Crystal record: ZrSnS4 (Cmmm)

ZrSnS4 was derived from HfSnO4 (Cmmm; itself made from SnO2 by substitution) by replacing O by S, then replacing Hf by Zr.

Method
The geometry is from PBEsol (GPAW, 550 eV cutoff) under symmetry constraints. Values from the machine-learned potential PET-OMat-S and AM05 (Quantum ESPRESSO) follow a separate relaxation.

Computing times, on virtual CPUs of a shared server
Method | k-points | One run
PBEsol (GPAW) | 7×7×11 | 4.3 min on 2 CPUs
AM05 (Quantum ESPRESSO) | 7×7×11 | not given
r2SCAN (VASP) | 7×7×11 | not given
PET-OMat-S | n/a | under 1 s on 1 CPU
One run is the wall time to compute the 6-atom cell from scratch, at fixed geometry with those k-points, plus any analysis of its bands, orbitals and charges, which differs between methods.

A machine-learned potential finds that this structure, once disturbed, distorts and gains at least 12 meV per atom. The density of states is a broadened average over interpolated bands, and can be 20% or more from the value at the Fermi level itself. The formation energy's elemental references include the S8 molecule.

Structure
The crystal is orthorhombic (Cmmm). Its primitive cell in JSON:
{"lattice_angstrom": [[4.2533, 0.0, 4.3126], [4.2533, 0.0, -4.3126], [0.0, 3.7189, 0.0]], "species": ["S", "S", "S", "S", "Sn", "Zr"], "fractional": [[0.1976, 0.1976, 0.5], [0.8024, 0.8024, 0.5], [0.695, 0.305, 0.0], [0.305, 0.695, 0.0], [0.0, 0.0, 0.0], [0.5, 0.5, 0.5]]}

Stability
At 0 K, local-orbital PBE in the program CP2K finds it unstable, with imaginary vibration at the zone centre (down to 61i cm⁻¹).

Properties
Property | PBEsol | PET-OMat-S | AM05
Formation energy (eV/atom) | −0.894 | −0.834 | −0.783
Volume per atom (Å³) | 22.74 | 23.68 | 22.97
Density of states at E_F (states/eV per atom) | 0.09 | n/a | 0.09
Highest phonon at Γ (cm⁻¹) | n/a | 364 | n/a

It has no band gap in PBEsol, and the states at the Fermi level are mainly S p.